Relaxed structures: MnSe2

In MnSe2, a fraction x of the Mn atoms was replaced by V. Every composition used one cell of 12 atoms with 4 of these sites, and the atoms and the lattice relaxed.

Mn3VSe8 (P-3m1), spin-polarized, relaxed in rVV10:
{"group": "P-3m1", "cell": {"a": 7.134, "c": 5.773}, "sites": [["Mn", "3e", 0, 0.5, 0], ["Se", "2d", "1/3", "2/3", 0.7548], ["Se", "6i", 0.1681, 0.3361, 0.2503], ["V", "1a", 0, 0, 0]]}

MnVSe4 (P2/m), spin-polarized, relaxed in r2SCAN+rVV10:
{"group": "P2/m", "cell": {"a": 5.853, "b": 3.463, "c": 6.154, "beta": 90.52}, "sites": [["Mn", "1f", 0, 0.5, 0.5], ["Se", "2m", 0.2452, 0, 0.3369], ["Se", "2n", 0.2501, 0.5, 0.832], ["V", "1a", 0, 0, 0]]}

MnVSe4 (P2/m), spin-polarized, relaxed in rVV10:
{"group": "P2/m", "cell": {"a": 5.865, "b": 3.502, "c": 6.213, "beta": 90.4}, "sites": [["Mn", "1f", 0, 0.5, 0.5], ["Se", "2m", 0.2477, 0, 0.3365], ["Se", "2n", 0.253, 0.5, 0.8301], ["V", "1a", 0, 0, 0]]}

MnV3Se8 (P-3m1), spin-polarized, relaxed in rVV10:
{"group": "P-3m1", "cell": {"a": 7.002, "c": 5.971}, "sites": [["Mn", "1a", 0, 0, 0], ["Se", "2d", "1/3", "2/3", 0.7418], ["Se", "6i", 0.165, 0.3301, 0.251], ["V", "3e", 0, 0.5, 0]]}

VSe2 (P-3m1), spin-polarized, relaxed in r2SCAN+rVV10:
{"group": "P-3m1", "cell": {"a": 3.409, "c": 6.114}, "sites": [["Se", "2d", "1/3", "2/3", 0.2503], ["V", "1a", 0, 0, 0]]}
